Relaxed structures: Sc3InN4

In Sc3InN4, one N atom in 16 (next to 1 In and 5 Sc) was replaced by C or O. All runs used one cell of 32 atoms, in which the atoms and the lattice relaxed.

Sc3InN4 (P4/mmm), relaxed in r2SCAN:
{"group": "P4/mmm", "cell": {"a": 3.206, "c": 9.118}, "sites": [["In", "1d", 0.5, 0.5, 0.5], ["N", "1a", 0, 0, 0], ["N", "1b", 0, 0, 0.5], ["N", "2h", 0.5, 0.5, 0.2422], ["Sc", "1c", 0.5, 0.5, 0], ["Sc", "2g", 0, 0, 0.2464]]}

Sc3InN4 (P4/mmm), relaxed in r2SCAN+rVV10:
{"group": "P4/mmm", "cell": {"a": 3.199, "c": 9.096}, "sites": [["In", "1d", 0.5, 0.5, 0.5], ["N", "1a", 0, 0, 0], ["N", "1b", 0, 0, 0.5], ["N", "2h", 0.5, 0.5, 0.2424], ["Sc", "1c", 0.5, 0.5, 0], ["Sc", "2g", 0, 0, 0.2467]]}

C substituting for N (next to 1 In and 5 Sc) in Sc3InN4 (P4/mmm), 1 in 16, spin-polarized, relaxed in r2SCAN:
{"group": "I4mm", "cell": {"a": 6.439, "c": 18.21}, "sites": [["C", "2a", 0, 0, 0.3724], ["In", "2a", 0, 0, 0.0007], ["In", "2a", 0, 0, 0.4992], ["In", "4b", 0, 0.5, 0.4998], ["N", "2a", 0, 0, 0.1295], ["N", "2a", 0, 0, 0.6274], ["N", "2a", 0, 0, 0.8705], ["N", "4b", 0, 0.5, 0.1287], ["N", "4b", 0, 0.5, 0.3714], ["N", "8c", 0.2478, 0.2478, 0.0008], ["N", "8c", 0.2492, 0.2492, 0.7493], ["Sc", "2a", 0, 0, 0.2494], ["Sc", "2a", 0, 0, 0.7494], ["Sc", "4b", 0, 0.5, 0.2501], ["Sc", "8c", 0.2479, 0.2479, 0.8735], ["Sc", "8c", 0.2498, 0.2498, 0.6267]]}

C substituting for N (next to 1 In and 5 Sc) in Sc3InN4 (P4/mmm), 1 in 16, spin-polarized, relaxed in PBEsol:
{"group": "I4mm", "cell": {"a": 6.397, "c": 18.143}, "sites": [["C", "2a", 0, 0, 0.372], ["In", "2a", 0, 0, 0.001], ["In", "2a", 0, 0, 0.4983], ["In", "4b", 0, 0.5, 0.4998], ["N", "2a", 0, 0, 0.1302], ["N", "2a", 0, 0, 0.6278], ["N", "2a", 0, 0, 0.87], ["N", "4b", 0, 0.5, 0.1293], ["N", "4b", 0, 0.5, 0.3709], ["N", "8c", 0.2475, 0.2475, 0.0008], ["N", "8c", 0.249, 0.249, 0.7494], ["Sc", "2a", 0, 0, 0.2495], ["Sc", "2a", 0, 0, 0.7493], ["Sc", "4b", 0, 0.5, 0.25], ["Sc", "8c", 0.2478, 0.2478, 0.8732], ["Sc", "8c", 0.2499, 0.2499, 0.627]]}

C substituting for N (next to 1 In and 5 Sc) in Sc3InN4 (P4/mmm), 1 in 16, spin-polarized, relaxed in r2SCAN+rVV10:
{"group": "I4mm", "cell": {"a": 6.425, "c": 18.169}, "sites": [["C", "2a", 0, 0, 0.3725], ["In", "2a", 0, 0, 0.0007], ["In", "2a", 0, 0, 0.4992], ["In", "4b", 0, 0.5, 0.4998], ["N", "2a", 0, 0, 0.1294], ["N", "2a", 0, 0, 0.6274], ["N", "2a", 0, 0, 0.8706], ["N", "4b", 0, 0.5, 0.1286], ["N", "4b", 0, 0.5, 0.3715], ["N", "8c", 0.2479, 0.2479, 0.0008], ["N", "8c", 0.2492, 0.2492, 0.7493], ["Sc", "2a", 0, 0, 0.2494], ["Sc", "2a", 0, 0, 0.7494], ["Sc", "4b", 0, 0.5, 0.2501], ["Sc", "8c", 0.2478, 0.2478, 0.8736], ["Sc", "8c", 0.2498, 0.2498, 0.6266]]}

O substituting for N (next to 1 In and 5 Sc) in Sc3InN4 (P4/mmm), 1 in 16, relaxed in r2SCAN:
{"group": "I4mm", "cell": {"a": 6.405, "c": 18.237}, "sites": [["In", "2a", 0, 0, 0.0006], ["In", "2a", 0, 0, 0.5058], ["In", "4b", 0, 0.5, 0.4999], ["N", "2a", 0, 0, 0.1284], ["N", "2a", 0, 0, 0.63], ["N", "2a", 0, 0, 0.8718], ["N", "4b", 0, 0.5, 0.1283], ["N", "4b", 0, 0.5, 0.3711], ["N", "8c", 0.2478, 0.2478, 0.4987], ["N", "8c", 0.2489, 0.2489, 0.2506], ["O", "2a", 0, 0, 0.3697], ["Sc", "2a", 0, 0, 0.2481], ["Sc", "2a", 0, 0, 0.7494], ["Sc", "4b", 0, 0.5, 0.2501], ["Sc", "8c", 0.2466, 0.2466, 0.8724], ["Sc", "8c", 0.2498, 0.2498, 0.1277]]}

O substituting for N (next to 1 In and 5 Sc) in Sc3InN4 (P4/mmm), 1 in 16, relaxed in PBEsol:
{"group": "I4mm", "cell": {"a": 6.368, "c": 18.151}, "sites": [["In", "2a", 0, 0, 0.0006], ["In", "2a", 0, 0, 0.5062], ["In", "4b", 0, 0.5, 0.4998], ["N", "2a", 0, 0, 0.1289], ["N", "2a", 0, 0, 0.6307], ["N", "2a", 0, 0, 0.8714], ["N", "4b", 0, 0.5, 0.1288], ["N", "4b", 0, 0.5, 0.3705], ["N", "8c", 0.2477, 0.2477, 0.4986], ["N", "8c", 0.249, 0.249, 0.2506], ["O", "2a", 0, 0, 0.3692], ["Sc", "2a", 0, 0, 0.2483], ["Sc", "2a", 0, 0, 0.7495], ["Sc", "4b", 0, 0.5, 0.2501], ["Sc", "8c", 0.2468, 0.2468, 0.8721], ["Sc", "8c", 0.2497, 0.2497, 0.128]]}

O substituting for N (next to 1 In and 5 Sc) in Sc3InN4 (P4/mmm), 1 in 16, relaxed in r2SCAN+rVV10:
{"group": "I4mm", "cell": {"a": 6.392, "c": 18.189}, "sites": [["In", "2a", 0, 0, 0.0006], ["In", "2a", 0, 0, 0.5056], ["In", "4b", 0, 0.5, 0.4999], ["N", "2a", 0, 0, 0.1283], ["N", "2a", 0, 0, 0.6299], ["N", "2a", 0, 0, 0.8719], ["N", "4b", 0, 0.5, 0.1283], ["N", "4b", 0, 0.5, 0.3712], ["N", "8c", 0.2478, 0.2478, 0.4987], ["N", "8c", 0.2489, 0.2489, 0.2506], ["O", "2a", 0, 0, 0.3699], ["Sc", "2a", 0, 0, 0.2482], ["Sc", "2a", 0, 0, 0.7494], ["Sc", "4b", 0, 0.5, 0.2501], ["Sc", "8c", 0.2467, 0.2467, 0.8725], ["Sc", "8c", 0.2498, 0.2498, 0.1276]]}
